Crystal record: RbK2CrO3 (C2/m)

The starting structure is that of K3AlO3 (C2/m), with Al replaced by Cr, and the K on one of its sites replaced by Rb.

VASP relaxed the atoms and the lattice in PBE+U, with PBE PAW potentials (O, K_sv, Cr_pv, Rb_sv), a 520 eV cutoff, Gaussian smearing of 0.05 eV, U = 3.7 eV on Cr d and 4×4×4 k-points along the computed cell's own vectors. r2SCAN was run once at that geometry, with no U, from the same starting spins. Its potential for Cr has the 3p shell in the core. The spins are collinear and spin–orbit coupling is left out, so no moment has an orbital part. An atom's moment is the part within a sphere round it, so the atoms' moments needn't add up to the cell's. In a test, such moments on V to Ni lay typically 0.2 to 0.4 μB from measured ordered moments. In a test, a search of spin orders like the one below ended with antiparallel spins for three in four known antiferromagnets, and with parallel ones for seven in eight ferromagnets.

Computing times, on virtual CPUs of a shared server
Method | k-points | Work | Runs | Total CPU time
PBE+U (VASP) | 4×4×4 | 1 cell of 14 atoms, relaxed | 9 | 4 h
r2SCAN (VASP) | 4×4×4 | 1 cell of 14 atoms, fixed geometry | 1 | 33 min
A total includes any relaxation, mostly from another method's geometry, and further runs for band edges, spin states, other properties or references, whose cells and meshes can differ.

A machine-learned potential finds that the relaxed structure, once disturbed, distorts and gains about 9 meV per atom or more. The PBE+U formation energy is against the pure elements, each relaxed by the same method but with no U on Cr. It includes the fitted corrections of Wang et al. (2021) that the Materials Project uses: −0.687 eV for each O and −1.999 eV for each Cr. In a test on known compounds, such values lay typically 0.05 eV per atom from measured enthalpies, and over 0.18 in one case of ten. It doesn't show whether the crystal is stable against other compounds.

Net spin moment of the 14-atom cell: PBE+U gives 0.00 μB, r2SCAN gives 0.00 μB
Formation energy: PBE+U gives −1.725 eV/atom
Volume: PBE+U gives 19.83 Å³ per atom

In PBE+U the state given has antiparallel spins that cancel, and a gap at the computed k-points. Its spins started with sizes of 4 μB on Cr. The crystal was first relaxed from a start with parallel spins, and two other patterns of signs were then tried at that geometry. The lower lay 66 meV per atom of Cr below the first state, so it was relaxed in its turn and is the one given. The first had parallel spins, with a net moment of 6.00 μB for this cell. An order that wasn't tried may lie lower. The relaxation kept the symmetry of the atoms and their starting spins. Any distortions of under 0.02 Å were then averaged out.

The crystal is monoclinic (C2/m). Its 14-atom cell in extended XYZ format, in Å:
14
Lattice="3.6627 -5.7056 0.1195 3.6627 5.7056 0.1195 -1.2713 0 6.6022" pbc="T T T"
O 1.943 -1.46 1.809
O 4.111 -1.46 5.033
O 4.111 1.46 5.033
O 1.943 1.46 1.809
O -0.419 0 5.588
O 6.473 0 1.253
K 4.146 0 2.467
K 1.908 0 4.374
K 3.663 2.734 0.12
K 3.663 -2.734 0.12
Cr 1.098 0 0.943
Cr 4.956 0 5.899
Rb 3.027 3.539 3.421
Rb 3.027 -3.539 3.421

Spin moments in μB, in the same order of atoms:
PBE+U: −0.02 0.02 0.02 −0.02 0.00 0.00 0.00 0.00 0.00 0.00 2.82 −2.82 0.00 0.00
r2SCAN: 0.01 −0.01 −0.01 0.01 0.00 0.00 0.00 0.00 0.00 0.00 2.66 −2.66 0.00 0.00